Relaxed structures: Ga8SeS7

In Ga8SeS7 at 0.5 GPa, every Ga atom was replaced by Al or In. Each began in the structure of Ga8SeS7, and the atoms and the lattice relaxed at 0.5 GPa within its symmetry.

Ga8SeS7 (P3m1), at 0.5 GPa, relaxed in PBE+D3(BJ) (GPAW):
{"group": "P3m1", "cell": {"a": 3.619, "c": 30.775}, "sites": [["Ga", "1a", 0, 0, 0.3376], ["Ga", "1a", 0, 0, 0.4172], ["Ga", "1a", 0, 0, 0.834], ["Ga", "1a", 0, 0, 0.9137], ["Ga", "1c", "2/3", "1/3", 0.0822], ["Ga", "1c", "2/3", "1/3", 0.1617], ["Ga", "1c", "2/3", "1/3", 0.5857], ["Ga", "1c", "2/3", "1/3", 0.6654], ["S", "1a", 0, 0, 0.0467], ["S", "1a", 0, 0, 0.5503], ["S", "1a", 0, 0, 0.7008], ["S", "1c", "2/3", "1/3", 0.302], ["S", "1c", "2/3", "1/3", 0.4526], ["S", "1c", "2/3", "1/3", 0.7985], ["S", "1c", "2/3", "1/3", 0.9491], ["Se", "1a", 0, 0, 0.2025]]}

Al8SeS7 (P3m1), at 0.5 GPa, relaxed in PBE+D3(BJ) (GPAW):
{"group": "P3m1", "cell": {"a": 3.56, "c": 31.331}, "sites": [["Al", "1a", 0, 0, 0.3366], ["Al", "1a", 0, 0, 0.4186], ["Al", "1a", 0, 0, 0.8326], ["Al", "1a", 0, 0, 0.9146], ["Al", "1c", "2/3", "1/3", 0.0807], ["Al", "1c", "2/3", "1/3", 0.1626], ["Al", "1c", "2/3", "1/3", 0.5846], ["Al", "1c", "2/3", "1/3", 0.6666], ["S", "1a", 0, 0, 0.0467], ["S", "1a", 0, 0, 0.5506], ["S", "1a", 0, 0, 0.7006], ["S", "1c", "2/3", "1/3", 0.3026], ["S", "1c", "2/3", "1/3", 0.4526], ["S", "1c", "2/3", "1/3", 0.7986], ["S", "1c", "2/3", "1/3", 0.9486], ["Se", "1a", 0, 0, 0.2026]]}

In8SeS7 (P3m1), at 0.5 GPa, relaxed in PBE+D3(BJ) (GPAW):
{"group": "P3m1", "cell": {"a": 3.874, "c": 32.105}, "sites": [["In", "1a", 0, 0, 0.3343], ["In", "1a", 0, 0, 0.4209], ["In", "1a", 0, 0, 0.8304], ["In", "1a", 0, 0, 0.917], ["In", "1c", "2/3", "1/3", 0.0785], ["In", "1c", "2/3", "1/3", 0.1649], ["In", "1c", "2/3", "1/3", 0.5824], ["In", "1c", "2/3", "1/3", 0.6689], ["S", "1a", 0, 0, 0.0419], ["S", "1a", 0, 0, 0.5457], ["S", "1a", 0, 0, 0.7055], ["S", "1c", "2/3", "1/3", 0.2975], ["S", "1c", "2/3", "1/3", 0.4575], ["S", "1c", "2/3", "1/3", 0.7938], ["S", "1c", "2/3", "1/3", 0.9536], ["Se", "1a", 0, 0, 0.2073]]}
